Monoclinic Mg2Si2PSb3 from first principles

This crystal was built from Mg2Si2PAs3 (C2) by replacing As by Sb.

Method
Structure relaxed by r2SCAN in our DFT code. Relaxed separately: the hybrid HSE06 (VASP) and PBEsol (our DFT code).

Computing times, on virtual CPUs of a shared AMD EPYC server
Method | k-points | One run
r2SCAN (our DFT code) | 5×5×6 | 91 s on 1 CPU
PBEsol (our DFT code) | 5×5×6 | 80 s on 1 CPU
OFR2 (VASP) | 5×5×6 | not given
r2SCAN+rVV10 (our DFT code) | 5×5×6 | 2.5 min on 1 CPU
RS-DDH (VASP) | 3×3×3 | not given
HSE06 (VASP) | 3×3×3 | not given
One run is the wall time to compute the 8-atom cell from scratch, at fixed geometry with those k-points, plus any analysis of its bands, orbitals and charges, which differs between methods. One run of RS-DDH (VASP) leaves out the run for its permittivity. Semilocal runs correct the energies, forces and stresses of HSE06 (VASP) for a coarse k-mesh, and a single run's time leaves them out.

Spin-orbit coupling is left out of the properties listed below, though the crystal holds Sb. The formation energy's elemental references include orthorhombic P. The HSE06 k-mesh is coarse, which can put its gap about 0.05 eV off.

Structure
Monoclinic, C2 (No. 5), with a = 12.797 Å, b = 6.276 Å, c = 6.164 Å, β = 117.2°
Mg 4c (0.1131, 0.016, 0.844)
Si 4c (0.1186, 0.474, 0.388)
P 2b (0, 0.282, 1/2)
Sb 2a (0, 0.700, 0), 4c (0.2512, 0.238, 0.276)

Mg has 1 P at 2.57 and 3 Sb at 2.79 to 2.86 Å; Si has 1 P at 2.28 and 3 Sb at 2.57 to 2.59 Å.

Properties
Band gap (eV): r2SCAN gives 1.13, HSE06 gives 1.39, PBEsol gives 0.72
Formation energy (eV/atom): r2SCAN gives −0.197, HSE06 gives −0.181, PBEsol gives −0.102
Volume per atom (Å³): r2SCAN gives 27.52, HSE06 gives 27.36, PBEsol gives 27.20
Bulk modulus (GPa): PBEsol gives 52
Harmonic-mean electron mass (m_e): r2SCAN gives 0.302, HSE06 gives 0.286, PBEsol gives 0.261
Harmonic-mean hole mass (m_e): r2SCAN gives 0.24, HSE06 gives 0.24, PBEsol gives 0.20

In r2SCAN the gap is direct; the valence edge is mainly Sb p; the conduction edge is mainly Si p and Mg p.

Stability
At 0 K, r2SCAN finds no imaginary vibration at the zone centre.